Relaxed structures: Hf3N2

In Hf3N2, every Hf atom was replaced by Ti or Zr. Each began in the structure of Hf3N2, and the atoms and the lattice relaxed within its symmetry.

Hf3N2 (R3m), relaxed in r2SCAN (our DFT code):
{"group": "R3m", "cell": {"a": 3.185, "c": 23.743}, "sites": [["Hf", "3a", 0, 0, 0.0001], ["Hf", "3a", 0, 0, 0.5543], ["Hf", "3a", 0, 0, 0.7778], ["N", "3a", 0, 0, 0.2743], ["N", "3a", 0, 0, 0.3897]]}

Ti3N2 (R3m), relaxed in PBEsol (our DFT code):
{"group": "R3m", "cell": {"a": 2.971, "c": 21.613}, "sites": [["N", "3a", 0, 0, 0.6076], ["N", "3a", 0, 0, 0.7274], ["Ti", "3a", 0, 0, 0.0001], ["Ti", "3a", 0, 0, 0.2243], ["Ti", "3a", 0, 0, 0.4443]]}

Ti3N2 (R3m), relaxed in r2SCAN+rVV10 (VASP):
{"group": "R3m", "cell": {"a": 2.987, "c": 21.807}, "sites": [["N", "3a", 0, 0, 0.6075], ["N", "3a", 0, 0, 0.7277], ["Ti", "3a", 0, 0, 0.2237], ["Ti", "3a", 0, 0, 0.4449], ["Ti", "3a", 0, 0, 0]]}

Ti3N2 (R3m), held on the lattice of Hf3N2, relaxed in r2SCAN (our DFT code):
{"group": "R3m", "cell": {"a": 3.185, "c": 23.743}, "sites": [["N", "3a", 0, 0, 0.2739], ["N", "3a", 0, 0, 0.3935], ["Ti", "3a", 0, 0, 0.5639], ["Ti", "3a", 0, 0, 0.7667], ["Ti", "3a", 0, 0, 0.9983]]}

Ti3N2 (R3m), held on the lattice of Hf3N2, relaxed in PBEsol (our DFT code):
{"group": "R3m", "cell": {"a": 3.163, "c": 23.603}, "sites": [["N", "3a", 0, 0, 0.6076], ["N", "3a", 0, 0, 0.7251], ["Ti", "3a", 0, 0, 0.0018], ["Ti", "3a", 0, 0, 0.2344], ["Ti", "3a", 0, 0, 0.435]]}

Ti3N2 (R3m), held on the lattice of Hf3N2, relaxed in r2SCAN+rVV10 (VASP):
{"group": "R3m", "cell": {"a": 3.169, "c": 23.662}, "sites": [["N", "3a", 0, 0, 0.2735], ["N", "3a", 0, 0, 0.3932], ["Ti", "3a", 0, 0, 0.5627], ["Ti", "3a", 0, 0, 0.7681], ["Ti", "3a", 0, 0, 0.9988]]}
